Trigonal Cr4Ge2CN from first principles

The starting structure is a calculated one, made by putting other elements into a structure from the Materials Project or the Crystallography Open Database and relaxing it with the learned potential PET-OMat.

How was it computed?
We optimised the atoms and lattice with plane-wave r2SCAN in VASP, keeping the symmetry. We then ran v2-sregTM (VASP) on the result. For comparison we relaxed it with PBEsol (VASP).

Computing times, on virtual CPUs of a shared AMD EPYC server
Method | k-points | One run
r2SCAN (VASP) | 16×16×4 | not given
r2SCAN (GPAW) | 16×16×4 | 22 min on 8 CPUs
PBEsol (VASP) | 16×16×4 | not given
v2-sregTM (VASP) | 16×16×4 | not given
r2SCAN+rVV10 (VASP) | 16×16×4 | not given
One run is the wall time to compute the 8-atom cell from scratch, at fixed geometry with those k-points, plus any analysis of its bands, orbitals and charges, which differs between methods.

r2SCAN tends to overstate a metal's moments. The formation energy's elemental references include diamond-cubic C. v2-sregTM is a simplified and regularised form of Tao and Mo's meta-GGA. The density of states is a broadened average over interpolated bands, and can be 20% or more from the value at the Fermi level itself. The spins were started parallel.

Where are the atoms?
The crystal is trigonal (P-3m1). Its primitive cell in extended XYZ format, in Å:
8
Lattice="2.9752 0 0 -1.4876 2.5766 0 0 0 12.3216" pbc="T T T"
C 0 0 0
N 0 0 6.161
Cr 0 1.718 1.092
Cr 1.488 0.859 11.229
Cr 0 1.718 5.042
Cr 1.488 0.859 7.279
Ge 0 1.718 9.271
Ge 1.488 0.859 3.051

What is known of its stability?
In r2SCAN an antiparallel order lies 66 meV per Cr atom lower.

What does the calculation predict?
Formation energy (eV/atom): r2SCAN gives −0.166, PBEsol gives −0.280
Spin moment per atom (μB): r2SCAN gives 1.19, PBEsol gives 0.12, v2-sregTM gives 0.94
Volume per atom (Å³): r2SCAN gives 11.81, PBEsol gives 10.81
Density of states within 0.4 eV of E_F (states/eV per atom): r2SCAN gives 0.59, PBEsol gives 0.96, v2-sregTM gives 0.75

It has no band gap in r2SCAN, and the states at the Fermi level are mainly Cr d. RPA@PBEsol in the program VASP has no result, as its orbitals don't keep the cell's spin state.